Relaxed structures: In5Ga2P6As

One point defect at a time was put into In5Ga2P6As: Ga vacancy (next to 2 As and 2 P); In vacancy (site 2 of 5). The perfect cell has 28 atoms. Its lattice was held, and the atoms relaxed.

In5Ga2P6As (P1), relaxed in r2SCAN:
28
Lattice="6.7862 2.0512 -0.0081 0 8.2049 0 -1.2485 4.1024 12.3009" pbc="T T T"
In 0.027 4.103 0.134
In 0.027 8.205 0.134
As 4.223 2.052 0.609
As 4.223 6.154 0.609
Ga 3.668 4.103 1.874
Ga 3.668 8.205 1.874
P 1.32 4.103 2.352
P 1.32 8.205 2.352
Ga 0.658 2.051 3.479
Ga 0.658 6.154 3.479
P 5.065 4.102 3.803
P 5.065 8.205 3.803
In 4.357 6.153 5.146
In 4.357 10.256 5.146
P 1.824 6.153 5.542
P 1.824 10.256 5.542
In 1.223 4.102 6.928
In 1.223 8.204 6.928
P 5.52 6.154 7.411
P 5.52 10.256 7.411
In 4.906 8.205 8.776
In 4.906 12.307 8.776
P 2.409 4.102 9.185
P 2.409 8.205 9.185
In 1.797 6.153 10.554
In 1.797 10.256 10.554
P -0.689 6.154 11.033
P -0.689 10.257 11.033

In5Ga2P6As (P1), relaxed in PBEsol:
28
Lattice="6.7592 2.0438 -0.0064 0 8.1753 0 -1.2405 4.0876 12.2425" pbc="T T T"
In 0.03 4.088 0.133
In 0.03 8.176 0.133
As 4.208 2.045 0.605
As 4.208 6.132 0.605
Ga 3.651 4.088 1.867
Ga 3.651 8.176 1.867
P 1.313 4.088 2.343
P 1.313 8.176 2.343
Ga 0.653 2.044 3.461
Ga 0.653 6.132 3.461
P 5.043 4.087 3.79
P 5.043 8.175 3.79
In 4.339 6.131 5.125
In 4.339 10.218 5.125
P 1.819 6.131 5.517
P 1.819 10.219 5.517
In 1.222 4.087 6.895
In 1.222 8.174 6.895
P 5.501 6.132 7.379
P 5.501 10.219 7.379
In 4.89 8.175 8.736
In 4.89 12.263 8.736
P 2.402 4.087 9.14
P 2.402 8.175 9.14
In 1.793 6.131 10.501
In 1.793 10.219 10.501
P -0.682 6.132 10.981
P -0.682 10.22 10.981

In5Ga2P6As (P1), relaxed in r2SCAN+rVV10:
28
Lattice="6.7618 2.0438 -0.0081 0 8.1753 0 -1.244 4.0877 12.2602" pbc="T T T"
In 0.026 4.088 0.136
In 0.026 8.176 0.136
As 4.206 2.044 0.608
As 4.206 6.132 0.608
Ga 3.654 4.088 1.867
Ga 3.654 8.176 1.867
P 1.316 4.088 2.346
P 1.316 8.176 2.346
Ga 0.655 2.044 3.465
Ga 0.655 6.131 3.465
P 5.048 4.087 3.788
P 5.048 8.175 3.788
In 4.341 6.131 5.128
In 4.341 10.219 5.128
P 1.818 6.131 5.522
P 1.818 10.219 5.522
In 1.22 4.087 6.905
In 1.22 8.175 6.905
P 5.5 6.132 7.386
P 5.5 10.219 7.386
In 4.889 8.175 8.748
In 4.889 12.263 8.748
P 2.399 4.088 9.154
P 2.399 8.175 9.154
In 1.791 6.131 10.521
In 1.791 10.219 10.521
P -0.688 6.132 10.998
P -0.688 10.22 10.998

A neutral Ga vacancy (next to 2 As and 2 P) in In5Ga2P6As (P1), 28-atom cell, relaxed in r2SCAN:
27
Lattice="6.7862 2.0512 -0.0081 0 8.2049 0 -1.2485 4.1024 12.3009" pbc="T T T"
In 6.747 6.136 0.127
In 6.662 10.122 0.284
As 4.214 5.957 0.731
As 4.185 9.424 1.527
Ga 3.735 3.831 1.921
P 1.46 8.351 2.242
P 1.359 4.147 2.318
Ga 0.674 2.106 3.421
Ga 0.773 6.307 3.372
P 5.146 8.554 3.576
P 5.104 4.235 3.84
In 4.322 6.4 4.895
In 4.42 10.41 5.194
P 1.836 6.233 5.494
P 1.868 10.307 5.5
In 1.225 4.142 6.856
In 1.241 8.274 6.886
P 5.492 6.271 7.254
P 5.55 10.299 7.46
In 4.939 12.424 8.714
In 4.906 8.212 8.785
P 2.393 8.212 9.191
P 2.431 12.191 9.153
In 1.542 6.065 10.18
In 1.797 10.204 10.715
P -0.73 10.258 11.015
P -0.768 6.048 11.115

A neutral Ga vacancy (next to 2 As and 2 P) in In5Ga2P6As (P1), 28-atom cell, relaxed in PBEsol:
27
Lattice="6.7592 2.0438 -0.0064 0 8.1753 0 -1.2405 4.0876 12.2425" pbc="T T T"
In 6.712 6.136 0.123
In 6.595 10.09 0.297
As 4.184 6 0.77
As 4.106 9.281 1.535
Ga 3.726 3.787 1.873
P 1.485 8.32 2.21
P 1.362 4.131 2.295
Ga 0.781 6.279 3.343
Ga 0.681 2.093 3.391
P 5.129 8.492 3.572
P 5.089 4.196 3.798
In 4.311 6.351 4.872
In 4.411 10.359 5.168
P 1.833 6.212 5.469
P 1.869 10.273 5.468
In 1.224 4.131 6.825
In 1.249 8.251 6.86
P 5.472 6.248 7.216
P 5.537 10.263 7.428
In 4.899 8.185 8.75
In 4.923 12.385 8.673
P 2.423 12.166 9.11
P 2.392 8.213 9.16
In 1.538 6.069 10.142
In 1.798 10.202 10.68
P -0.724 10.24 10.961
P -0.773 6.033 11.079

A neutral Ga vacancy (next to 2 As and 2 P) in In5Ga2P6As (P1), 28-atom cell, relaxed in r2SCAN+rVV10:
27
Lattice="6.7618 2.0438 -0.0081 0 8.1753 0 -1.244 4.0877 12.2602" pbc="T T T"
In 6.716 6.123 0.13
In 6.627 10.09 0.283
As 4.19 5.958 0.748
As 4.154 9.393 1.495
Ga 3.723 3.811 1.903
P 1.462 8.316 2.229
P 1.356 4.13 2.311
Ga 0.673 2.091 3.408
Ga 0.769 6.28 3.354
P 5.12 8.519 3.542
P 5.087 4.215 3.821
In 4.301 6.378 4.864
In 4.408 10.365 5.174
P 1.825 6.208 5.475
P 1.864 10.266 5.483
In 1.219 4.126 6.835
In 1.246 8.241 6.876
P 5.466 6.252 7.219
P 5.534 10.259 7.435
In 4.921 12.383 8.678
In 4.897 8.183 8.762
P 2.421 12.145 9.124
P 2.392 8.181 9.179
In 1.555 6.038 10.182
In 1.793 10.174 10.69
P -0.731 10.226 10.974
P -0.764 6.03 11.089

A neutral In vacancy (site 2 of 5) in In5Ga2P6As (P1), 28-atom cell, relaxed in r2SCAN:
27
Lattice="6.7862 2.0512 -0.0081 0 8.2049 0 -1.2485 4.1024 12.3009" pbc="T T T"
In 0.027 4.11 0.111
In 0.04 8.201 0.149
As 4.215 6.153 0.621
As 4.232 2.037 0.677
Ga 3.668 4.127 1.962
Ga 3.69 8.163 1.993
P 1.305 4.103 2.359
P 1.317 8.182 2.381
Ga 0.632 2.049 3.503
Ga 0.661 6.136 3.589
P 5.063 4.11 3.869
P 5.058 8.133 3.933
In 4.343 10.247 5.188
P 2.016 6.15 5.518
P 1.812 10.263 5.565
In 1.16 4.178 6.858
In 1.243 8.141 6.883
P 5.402 6.195 7.127
P 5.537 10.266 7.435
In 4.913 8.141 8.696
In 4.913 12.416 8.656
P 2.391 4.119 9.147
P 2.413 8.203 9.184
In 1.8 10.271 10.534
In 1.813 6.15 10.575
P -0.694 6.139 11.009
P -0.711 10.277 10.982

A neutral In vacancy (site 2 of 5) in In5Ga2P6As (P1), 28-atom cell, relaxed in PBEsol:
27
Lattice="6.7592 2.0438 -0.0064 0 8.1753 0 -1.2405 4.0876 12.2425" pbc="T T T"
In 0.026 4.099 0.097
In 0.04 8.165 0.149
As 4.188 6.137 0.627
As 4.213 2.02 0.718
Ga 3.661 4.117 1.986
Ga 3.673 8.121 2.046
P 1.289 4.09 2.348
P 1.283 8.148 2.393
Ga 0.599 2.049 3.501
Ga 0.634 6.101 3.596
P 5.012 4.208 3.931
P 5.01 7.977 4.021
In 4.357 10.209 5.107
P 2.079 6.124 5.477
P 1.83 10.23 5.535
In 1.15 4.171 6.815
In 1.26 8.105 6.839
P 5.346 6.188 6.974
P 5.528 10.232 7.374
In 4.913 8.098 8.621
In 4.904 12.394 8.567
P 2.39 4.115 9.091
P 2.42 8.167 9.142
In 1.818 6.127 10.544
In 1.803 10.239 10.474
P -0.693 6.111 10.945
P -0.71 10.246 10.903

A neutral In vacancy (site 2 of 5) in In5Ga2P6As (P1), 28-atom cell, relaxed in r2SCAN+rVV10:
27
Lattice="6.7618 2.0438 -0.0081 0 8.1753 0 -1.244 4.0877 12.2602" pbc="T T T"
In 0.022 4.098 0.104
In 0.036 8.168 0.152
As 4.191 6.134 0.622
As 4.213 2.024 0.702
Ga 3.656 4.117 1.969
Ga 3.673 8.124 2.016
P 1.295 4.089 2.349
P 1.297 8.151 2.386
Ga 0.615 2.048 3.498
Ga 0.648 6.106 3.586
P 5.029 4.154 3.892
P 5.027 8.038 3.968
In 4.343 10.209 5.142
P 2.049 6.127 5.487
P 1.818 10.227 5.542
In 1.161 4.168 6.826
In 1.252 8.107 6.854
P 5.373 6.181 7.051
P 5.525 10.23 7.397
In 4.898 12.38 8.602
In 4.903 8.108 8.653
P 2.383 4.111 9.112
P 2.41 8.169 9.156
In 1.795 10.236 10.495
In 1.811 6.127 10.555
P -0.715 10.244 10.932
P -0.695 6.114 10.969
